Computed properties of Sc3ZnAl3Si2 (P-62m)

The starting structure is a calculated one from the Alexandria database (agm002248922).

Method
We optimised the atoms and lattice with plane-wave r2SCAN in our DFT code, keeping the symmetry. For comparison we relaxed it with PBEsol (our DFT code).

Computing times, on virtual CPUs of a shared AMD EPYC server
Method | k-points | One run
r2SCAN (our DFT code) | 6×6×8 | 45 s on 1 CPU
PBEsol (our DFT code) | 6×6×8 | 31 s on 1 CPU
TPSS (VASP) | 6×6×8 | not given
mTASK (VASP) | 6×6×8 | not given
HSE06 (our DFT code) | 6×6×8 | 74 s on 4 CPUs
One run is the wall time to compute the 9-atom cell from scratch, at fixed geometry with those k-points, plus any analysis of its bands, orbitals and charges, which differs between methods.

The resistivity is only the part that phonons cause in a perfect, ordered crystal, by the Boltzmann equation with harmonic phonons and no thermal expansion. In tests, half of 74 compounds measured 1.1 to 2 times r2SCAN's value, or 1.2 to 2.1 times PBEsol's, in part from their defects. A quarter measured more, carbides often several times as much, and a few about a third less than was computed. The mean over directions is the inverse of the mean conductivity, and is near a polycrystal's value.

Structure
data_Sc3ZnAl3Si2
_symmetry_space_group_name_H-M 'P-62m'
_symmetry_Int_Tables_number 189
_cell_length_a 6.733
_cell_length_b 6.733
_cell_length_c 3.927
_cell_angle_alpha 90
_cell_angle_beta 90
_cell_angle_gamma 120
loop_
_atom_site_label
_atom_site_fract_x
_atom_site_fract_y
_atom_site_fract_z
Al1 0 0.7502 0.5
Si1 0.3333 0.6667 0.5
Sc1 0 0.403 0
Zn1 0 0 0

Properties
Property | r2SCAN | PBEsol
Formation energy (eV/atom) | −0.609 | −0.605
Volume per atom (Å³) | 17.13 | 16.84
Resistivity from phonons at 300 K (mean over directions), in μΩ cm | 40.2 | 40.5
Bulk modulus (GPa) | n/a | 100

It has no band gap in r2SCAN, and the states at the Fermi level are mainly Sc d. It has none in HSE06 either.

Stability
At 0 K, r2SCAN finds no imaginary vibration in a supercell of 108 atoms.